Relaxed structures: CdAlInTe4

Hydrostatic pressure was applied to CdAlInTe4. The atoms and the lattice relaxed at each pressure.

CdAlInTe4 (I-4), at 1 GPa, relaxed in PBEsol (VASP):
{"group": "I-4", "cell": {"a": 6.067, "c": 12.118}, "sites": [["Al", "2b", 0, 0, 0.5], ["Cd", "2a", 0, 0, 0], ["In", "2d", 0, 0.5, 0.75], ["Te", "8g", 0.2033, 0.2698, 0.3649]]}

CdAlInTe4 (I-4), at 2 GPa, relaxed in PBEsol (VASP):
{"group": "I-4", "cell": {"a": 6.014, "c": 12.009}, "sites": [["Al", "2b", 0, 0, 0.5], ["Cd", "2a", 0, 0, 0], ["In", "2d", 0, 0.5, 0.75], ["Te", "8g", 0.2008, 0.2725, 0.3638]]}

CdAlInTe4 (I-4), at 3 GPa, relaxed in PBEsol (VASP):
{"group": "I-4", "cell": {"a": 5.969, "c": 11.909}, "sites": [["Al", "2b", 0, 0, 0.5], ["Cd", "2a", 0, 0, 0], ["In", "2d", 0, 0.5, 0.75], ["Te", "8g", 0.1987, 0.2749, 0.3629]]}
